Crystal record: Cd2MnOF4 (Cmcm)

The starting structure is that of Li2VOF4 (Cmcm), with V replaced by Mn, and Li replaced by Cd.

Method
VASP relaxed the atoms and the lattice in PBE+U, with PBE PAW potentials (O, F, Mn_pv, Cd), a 520 eV cutoff, Gaussian smearing of 0.05 eV, U = 3.9 eV on Mn d and 6×6×2 k-points along the computed cell's own vectors. r2SCAN was run once at that geometry, with no U, from the same starting spins. The spins are collinear and spin–orbit coupling is left out, so no moment has an orbital part. An atom's moment is the part within a sphere round it, so the atoms' moments needn't add up to the cell's. In a test, such moments on V to Ni lay typically 0.2 to 0.4 μB from measured ordered moments. In a test, a search of spin orders like the one below ended with antiparallel spins for three in four known antiferromagnets, and with parallel ones for seven in eight ferromagnets.

Computing times, on virtual CPUs of a shared server
Method | k-points | Work | Runs | Total CPU time
PBE+U (VASP) | 6×6×2 | 1 cell of 16 atoms, relaxed | 3 | 1.9 h
r2SCAN (VASP) | 6×6×2 | 1 cell of 16 atoms, fixed geometry | 1 | 1.8 h
A total includes any relaxation, mostly from another method's geometry, and further runs for band edges, spin states, other properties or references, whose cells and meshes can differ.

The PBE+U formation energy is against the pure elements, each relaxed by the same method but with no U on Mn. It includes the fitted corrections of Wang et al. (2021) that the Materials Project uses: −0.687 eV for each O, −0.462 eV for each F and −1.668 eV for each Mn. In a test on known compounds, such values lay typically 0.05 eV per atom from measured enthalpies, and over 0.18 in one case of ten. It doesn't show whether the crystal is stable against other compounds.

Structure
The crystal is orthorhombic, Cmcm (No. 63), with a = 4.347 Å, b = 11.324 Å, c = 10.841 Å. These and the sites are of the conventional cell, and the computed one has 16 atoms.

Element | Site | Position | Spin moment in PBE+U (μB) | Spin moment in r2SCAN (μB)
O | 4c | 0, 0.2441, 1/4 | 0.02 | 0.05
F | 8f | 0, 0.6966, 0.0709 | 0.01 | 0.02
F | 8f | 0, 0.0606, 0.6128 | 0.02 | 0.02
Mn | 4c | 0, 0.1983, 3/4 | 4.67 | 4.61
Cd | 8f | 0, 0.1380, 0.0820 | 0.00 | 0.00

Results
Property | Method and value
Net spin moment of the 16-atom cell | PBE+U gives 10.00 μB, r2SCAN gives 9.99 μB
Formation energy | PBE+U gives −2.335 eV/atom
Volume | PBE+U gives 16.68 Å³ per atom

In PBE+U the state given has parallel spins, and a gap at the computed k-points. Its spins started with sizes of 5 μB on Mn. The crystal was first relaxed from a start with parallel spins, and one other pattern of signs was then tried at that geometry. The first state is the one given. The other had antiparallel spins that cancel, and lay within 1 meV per atom of Mn of it, above or below. So small a difference leaves the true order open. The relaxation kept the symmetry of the atoms and their starting spins. Any distortions of under 0.02 Å were then averaged out.